Relaxed structures: Ti6VSb2

One point defect at a time was put into Ti6VSb2: Ti vacancy (13-fold site); V-on-Sb antisite; N interstitial. The perfect cell has 27 atoms. Its lattice was held, and the atoms relaxed.

A neutral Ti vacancy (13-fold site) in Ti6VSb2 (P-62m), 27-atom cell, relaxed in r2SCAN:
26
Lattice="-7.2833 0 3.5103 3.6417 -6.3075 3.5103 3.6417 6.3075 3.5103" pbc="T T T"
Ti -0.862 -1.518 1.778
Ti 1.745 -0.013 1.778
Ti -0.87 1.507 1.781
Ti 1.448 -2.507 3.504
Ti -2.78 -0.06 3.492
Ti 1.442 2.377 3.492
V 0.006 -0.01 3.564
Ti -0.91 1.577 5.192
Sb -3.648 2.114 5.207
Sb -0.007 4.217 5.207
Sb 0.012 -4.196 5.333
Sb -3.617 -2.096 5.27
Sb 3.628 -2.109 5.333
Ti -0.838 -1.508 5.336
Ti 1.725 -0.029 5.336
Sb 3.624 2.084 5.27
Ti -2.282 -3.899 7.043
Ti -2.842 -0.017 7.024
Ti 4.517 0.027 7.043
V -0.124 0.214 6.985
Ti 1.436 2.453 7.024
Ti -2.201 3.812 7.038
V -3.617 6.265 6.974
Ti -0.86 -1.491 8.665
Ti 1.721 0 8.665
Ti -0.901 1.56 8.829

A neutral Ti vacancy (13-fold site) in Ti6VSb2 (P-62m), 27-atom cell, relaxed in PBEsol:
26
Lattice="-7.2422 0 3.4492 3.6211 -6.2719 3.4492 3.6211 6.2719 3.4492" pbc="T T T"
Ti -0.904 -1.522 1.735
Ti 1.77 0.021 1.735
Ti -0.866 1.5 1.76
Ti 1.412 -2.445 3.436
Ti -2.781 -0.055 3.435
Ti 1.438 2.381 3.435
V 0.014 -0.025 3.47
Sb -3.591 2.13 5.109
Sb -0.049 4.174 5.109
Sb 0.034 -4.134 5.248
Sb -3.624 -2.107 5.163
Sb 3.564 -2.097 5.248
Ti -0.893 -1.499 5.16
Ti 1.745 0.023 5.16
Ti -0.871 1.509 5.228
Sb 3.636 2.085 5.163
Ti -2.259 -3.844 6.918
Ti -2.821 -0.054 6.9
V -0.024 0.042 6.886
Ti 4.459 0.034 6.918
Ti 1.458 2.416 6.9
Ti -2.234 3.869 6.9
V -3.605 6.245 6.883
Ti -0.922 -1.496 8.62
Ti 1.757 0.05 8.62
Ti -0.868 1.503 8.553

A neutral V-on-Sb antisite in Ti6VSb2 (P-62m), 27-atom cell, relaxed in r2SCAN:
{"group": "R3", "cell": {"a": 12.615, "c": 10.531}, "sites": [["Sb", "3a", 0, 0, 0.1845], ["Sb", "3a", 0, 0, 0.8383], ["Sb", "9b", 0.0081, 0.3378, 0.5], ["Ti", "9b", 0.0726, 0.8336, 0.4889], ["Ti", "9b", 0.0783, 0.8266, 0.8443], ["Ti", "9b", 0.0785, 0.5855, 0.8409], ["Ti", "9b", 0.1807, 0.0609, 0.6489], ["Ti", "9b", 0.1996, 0.4501, 0.0035], ["Ti", "9b", 0.2013, 0.0725, 0.0114], ["V", "3a", 0, 0, 0.4573], ["V", "9b", 0.0024, 0.6573, 0.3354]]}

A neutral V-on-Sb antisite in Ti6VSb2 (P-62m), 27-atom cell, relaxed in PBEsol:
{"group": "R3", "cell": {"a": 12.544, "c": 10.348}, "sites": [["Sb", "3a", 0, 0, 0.1718], ["Sb", "3a", 0, 0, 0.517], ["Sb", "9b", 0.0086, 0.3379, 0.8328], ["Ti", "9b", 0.0728, 0.8344, 0.8242], ["Ti", "9b", 0.0785, 0.8273, 0.1768], ["Ti", "9b", 0.0788, 0.5841, 0.1732], ["Ti", "9b", 0.1822, 0.0615, 0.9841], ["Ti", "9b", 0.1996, 0.4504, 0.3359], ["Ti", "9b", 0.2016, 0.0731, 0.344], ["V", "3a", 0, 0, 0.7922], ["V", "9b", 0.0021, 0.6592, 0.6686]]}

A neutral N interstitial in Ti6VSb2 (P-62m), 27-atom cell, relaxed in r2SCAN:
28
Lattice="-7.2833 0 3.5103 3.6417 -6.3075 3.5103 3.6417 6.3075 3.5103" pbc="T T T"
V -0.143 -0.075 0.268
N -1.511 -0.075 1.754
V -0.104 -0.075 3.17
Ti -2.876 -0.075 3.348
Ti 1.354 -2.52 3.492
Ti 1.354 2.37 3.492
Ti 2.593 -4.463 5.25
Sb -3.67 -2.184 5.234
Ti -0.909 -1.498 5.163
Ti -5.492 -0.075 5.217
Ti 1.56 -0.075 5.225
Ti -0.909 1.348 5.163
Sb -3.67 2.034 5.234
Ti 2.593 4.312 5.25
Sb -0.2 -4.183 5.271
Sb 3.638 -1.985 5.291
Sb 3.638 1.835 5.291
Sb -0.2 4.033 5.271
Ti -2.854 -0.075 6.941
Ti 1.312 -2.498 6.987
Ti 1.312 2.347 6.987
Ti -2.337 -3.881 7.072
V -0.118 -0.075 7.087
Ti -2.337 3.731 7.072
Ti 4.388 -0.075 7.245
Ti -0.871 -1.593 8.89
Ti 1.684 -0.075 8.897
Ti -0.871 1.443 8.89

A neutral N interstitial in Ti6VSb2 (P-62m), 27-atom cell, relaxed in PBEsol:
28
Lattice="-7.2422 0 3.4492 3.6211 -6.2719 3.4492 3.6211 6.2719 3.4492" pbc="T T T"
V -0.136 -0.075 0.254
N -1.494 -0.075 1.732
Ti 1.768 -0.075 1.696
V -0.107 -0.075 3.152
Ti -2.86 -0.075 3.299
Ti 1.35 -2.509 3.436
Ti 1.35 2.36 3.436
Sb -3.659 -2.169 5.14
Ti -0.919 -1.516 5.075
Ti -0.919 1.367 5.075
Sb -3.659 2.019 5.14
Ti 2.584 -4.439 5.173
Sb -0.19 -4.172 5.178
Sb 3.62 -1.978 5.197
Ti 1.576 -0.075 5.155
Sb 3.62 1.828 5.197
Sb -0.19 4.023 5.178
Ti 2.584 4.29 5.173
Ti -2.842 -0.075 6.812
Ti -2.327 -3.859 6.946
Ti 1.304 -2.482 6.862
V -0.125 -0.075 6.95
Ti 1.304 2.332 6.862
Ti -2.327 3.709 6.946
Ti 4.379 -0.075 7.108
Ti -0.87 -1.589 8.719
Ti 1.677 -0.075 8.706
Ti -0.87 1.439 8.719
